Relaxed structures: Mo2S3Se

In Mo2S3Se, every Mo atom was replaced by Ti, Zr or W. Each began in the structure of Mo2S3Se, and the atoms and the lattice relaxed within its symmetry.

Mo2S3Se (Cm), relaxed in PBE+D3(BJ) (GPAW):
{"group": "Cm", "cell": {"a": 12.297, "b": 3.184, "c": 5.51, "beta": 98.45}, "sites": [["Mo", "2a", 0.0026, 0, 0.0035], ["Mo", "2a", 0.0031, 0.5, 0.4983], ["S", "2a", 0.1285, 0.5, 0.8763], ["S", "2a", 0.1314, 0, 0.3757], ["S", "2a", 0.3751, 0.5, 0.2928], ["Se", "2a", 0.3614, 0, 0.7873]]}

Mo2S3Se (Cm), relaxed in LDA (SIESTA):
{"group": "Cm", "cell": {"a": 12.264, "b": 3.169, "c": 5.481, "beta": 98.38}, "sites": [["Mo", "2a", 0.4965, 0, 0.502], ["Mo", "2a", 0.4973, 0.5, 0.9961], ["S", "2a", 0.1244, 0, 0.7067], ["S", "2a", 0.3683, 0.5, 0.6249], ["S", "2a", 0.3716, 0, 0.1235], ["Se", "2a", 0.1399, 0.5, 0.2128]]}

Ti2S3Se (Cm), relaxed in LDA (SIESTA):
{"group": "Cm", "cell": {"a": 11.727, "b": 3.316, "c": 5.743, "beta": 99.38}, "sites": [["S", "2a", 0.1275, 0.5, 0.8728], ["S", "2a", 0.1319, 0, 0.3769], ["S", "2a", 0.3733, 0.5, 0.2914], ["Se", "2a", 0.3594, 0, 0.7896], ["Ti", "2a", 0.0015, 0.5, 0.4958], ["Ti", "2a", 0.0083, 0, 0.0074]]}

Zr2S3Se (Cm), relaxed in LDA (SIESTA):
{"group": "Cm", "cell": {"a": 12.152, "b": 3.535, "c": 6.122, "beta": 100.19}, "sites": [["S", "2a", 0.1305, 0, 0.7181], ["S", "2a", 0.3678, 0, 0.1297], ["S", "2a", 0.3691, 0.5, 0.615], ["Se", "2a", 0.1387, 0.5, 0.2054], ["Zr", "2a", 0.0071, 0.5, 0.5061], ["Zr", "2a", 0.4848, 0.5, 0.9916]]}

W2S3Se (Cm), relaxed in LDA (SIESTA):
{"group": "Cm", "cell": {"a": 12.286, "b": 3.171, "c": 5.484, "beta": 98.38}, "sites": [["S", "2a", 0.1247, 0, 0.7069], ["S", "2a", 0.3679, 0.5, 0.6246], ["S", "2a", 0.3713, 0, 0.1236], ["Se", "2a", 0.1403, 0.5, 0.2129], ["W", "2a", 0.4966, 0, 0.5022], ["W", "2a", 0.4972, 0.5, 0.9959]]}

Ti2S3Se (Cm), held on the lattice of Mo2S3Se, relaxed in PBE+D3(BJ) (GPAW):
{"group": "Cm", "cell": {"a": 12.296, "b": 3.184, "c": 5.51, "beta": 98.46}, "sites": [["S", "2a", 0.1245, 0, 0.7085], ["S", "2a", 0.3703, 0.5, 0.6238], ["S", "2a", 0.3729, 0, 0.1267], ["Se", "2a", 0.1392, 0.5, 0.2118], ["Ti", "2a", 0.4919, 0.5, 0.9936], ["Ti", "2a", 0.4992, 0, 0.5016]]}

Ti2S3Se (Cm), held on the lattice of Mo2S3Se, relaxed in LDA (SIESTA):
{"group": "Cm", "cell": {"a": 12.264, "b": 3.169, "c": 5.481, "beta": 98.39}, "sites": [["S", "2a", 0.1239, 0, 0.708], ["S", "2a", 0.3702, 0.5, 0.6243], ["S", "2a", 0.3732, 0, 0.1274], ["Se", "2a", 0.1405, 0.5, 0.2115], ["Ti", "2a", 0.4905, 0.5, 0.9925], ["Ti", "2a", 0.4996, 0, 0.5022]]}
